Relaxed structures: MgTiN2

In MgTiN2, a fraction x of the Ti atoms was replaced by Zr. Every composition used one cell of 12 atoms with 3 of these sites, and the atoms and the lattice relaxed.

MgTiN2 (R-3m), relaxed in BLYP (VASP):
{"group": "R-3m", "cell": {"a": 3.052, "c": 15.14}, "sites": [["Mg", "3a", 0, 0, 0], ["N", "6c", 0, 0, 0.2434], ["Ti", "3b", 0, 0, 0.5]]}

MgTiN2 (started in R-3m), relaxed in r2SCAN-L (VASP):
{"group": "C2/m", "cell": {"a": 5.213, "b": 3.009, "c": 5.264, "beta": 109.29}, "sites": [["Mg", "2a", 0, 0, 0], ["N", "4i", 0.2437, 0, 0.731], ["Ti", "2d", 0, 0.5, 0.5]]}

MgTiN2 (R-3m), relaxed in optB88-vdW (SIESTA):
{"group": "R-3m", "cell": {"a": 3.033, "c": 15.076}, "sites": [["Mg", "3a", 0, 0, 0], ["N", "6c", 0, 0, 0.2429], ["Ti", "3b", 0, 0, 0.5]]}

Mg3ZrTi2N6 (C2/m), relaxed in PBEsol (our DFT code):
{"group": "C2/m", "cell": {"a": 5.316, "b": 9.214, "c": 5.321, "beta": 109.42}, "sites": [["Mg", "2a", 0, 0, 0], ["Mg", "4g", 0, 0.3313, 0], ["N", "4i", 0.2331, 0, 0.7334], ["N", "8j", 0.2493, 0.3277, 0.731], ["Ti", "4h", 0, 0.1668, 0.5], ["Zr", "2d", 0, 0.5, 0.5]]}

Mg3ZrTi2N6 (C2/m), relaxed in r2SCAN (our DFT code):
{"group": "C2/m", "cell": {"a": 5.337, "b": 9.25, "c": 5.338, "beta": 109.42}, "sites": [["Mg", "2a", 0, 0, 0], ["Mg", "4g", 0, 0.3308, 0], ["N", "4i", 0.2332, 0, 0.7341], ["N", "8j", 0.2495, 0.3277, 0.7316], ["Ti", "4h", 0, 0.1667, 0.5], ["Zr", "2d", 0, 0.5, 0.5]]}

Mg3ZrTi2N6 (C2/m), relaxed in BLYP (VASP):
{"group": "C2/m", "cell": {"a": 5.408, "b": 9.374, "c": 5.409, "beta": 109.38}, "sites": [["Mg", "2a", 0, 0, 0], ["Mg", "4g", 0, 0.3301, 0], ["N", "4i", 0.2339, 0, 0.7345], ["N", "8j", 0.2493, 0.3281, 0.7322], ["Ti", "4h", 0, 0.1666, 0.5], ["Zr", "2d", 0, 0.5, 0.5]]}

Mg3ZrTi2N6 (C2/m), relaxed in r2SCAN-L (VASP):
{"group": "C2/m", "cell": {"a": 5.333, "b": 9.243, "c": 5.325, "beta": 109.46}, "sites": [["Mg", "2a", 0, 0, 0], ["Mg", "4g", 0, 0.3308, 0], ["N", "4i", 0.234, 0, 0.7359], ["N", "8j", 0.25, 0.1722, 0.2666], ["Ti", "4h", 0, 0.1667, 0.5], ["Zr", "2d", 0, 0.5, 0.5]]}

Mg3ZrTi2N6 (C2/m), relaxed in optB88-vdW (SIESTA):
{"group": "C2/m", "cell": {"a": 5.372, "b": 9.311, "c": 5.383, "beta": 109.37}, "sites": [["Mg", "2a", 0, 0, 0], ["Mg", "4g", 0, 0.331, 0], ["N", "4i", 0.2331, 0, 0.7335], ["N", "8j", 0.2493, 0.3278, 0.7311], ["Ti", "4h", 0, 0.1667, 0.5], ["Zr", "2d", 0, 0.5, 0.5]]}

Mg3Zr2TiN6 (C2/m), relaxed in PBEsol (our DFT code):
{"group": "C2/m", "cell": {"a": 5.433, "b": 9.416, "c": 5.375, "beta": 109.61}, "sites": [["Mg", "2a", 0, 0, 0], ["Mg", "4g", 0, 0.3369, 0], ["N", "4i", 0.2447, 0.5, 0.2667], ["N", "8j", 0.2396, 0.3388, 0.7358], ["Ti", "2d", 0, 0.5, 0.5], ["Zr", "4h", 0, 0.1669, 0.5]]}

Mg3Zr2TiN6 (C2/m), relaxed in BLYP (VASP):
{"group": "C2/m", "cell": {"a": 5.524, "b": 9.578, "c": 5.466, "beta": 109.54}, "sites": [["Mg", "2a", 0, 0, 0], ["Mg", "4g", 0, 0.3384, 0], ["N", "4i", 0.2453, 0.5, 0.2656], ["N", "8j", 0.2399, 0.3385, 0.7364], ["Ti", "2d", 0, 0.5, 0.5], ["Zr", "4h", 0, 0.167, 0.5]]}

Mg3Zr2TiN6 (C2/m), relaxed in r2SCAN-L (VASP):
{"group": "C2/m", "cell": {"a": 5.449, "b": 9.445, "c": 5.381, "beta": 109.64}, "sites": [["Mg", "2a", 0, 0, 0], ["Mg", "4g", 0, 0.3376, 0], ["N", "4i", 0.2441, 0.5, 0.2644], ["N", "8j", 0.2404, 0.3387, 0.7382], ["Ti", "2d", 0, 0.5, 0.5], ["Zr", "4h", 0, 0.1669, 0.5]]}

Mg3Zr2TiN6 (C2/m), relaxed in optB88-vdW (SIESTA):
{"group": "C2/m", "cell": {"a": 5.487, "b": 9.512, "c": 5.439, "beta": 109.56}, "sites": [["Mg", "2a", 0, 0, 0], ["Mg", "4g", 0, 0.3369, 0], ["N", "4i", 0.2448, 0.5, 0.2668], ["N", "8j", 0.2397, 0.3387, 0.736], ["Ti", "2d", 0, 0.5, 0.5], ["Zr", "4h", 0, 0.1669, 0.5]]}

MgZrN2 (R-3m), relaxed in HSE06 (our DFT code):
{"group": "R-3m", "cell": {"a": 3.204, "c": 15.341}, "sites": [["Mg", "3a", 0, 0, 0], ["N", "6c", 0, 0, 0.2457], ["Zr", "3b", 0, 0, 0.5]]}

MgZrN2 (R-3m), relaxed in BLYP (VASP):
{"group": "R-3m", "cell": {"a": 3.253, "c": 15.59}, "sites": [["Mg", "3a", 0, 0, 0], ["N", "6c", 0, 0, 0.2461], ["Zr", "3b", 0, 0, 0.5]]}

MgZrN2 (started in R-3m), relaxed in r2SCAN-L (VASP):
{"group": "C2/m", "cell": {"a": 5.559, "b": 3.209, "c": 5.436, "beta": 109.94}, "sites": [["Mg", "2a", 0, 0, 0], ["N", "4i", 0.2468, 0, 0.7404], ["Zr", "2d", 0, 0.5, 0.5]]}

MgZrN2 (R-3m), relaxed in optB88-vdW (SIESTA):
{"group": "R-3m", "cell": {"a": 3.232, "c": 15.506}, "sites": [["Mg", "3a", 0, 0, 0], ["N", "6c", 0, 0, 0.246], ["Zr", "3b", 0, 0, 0.5]]}
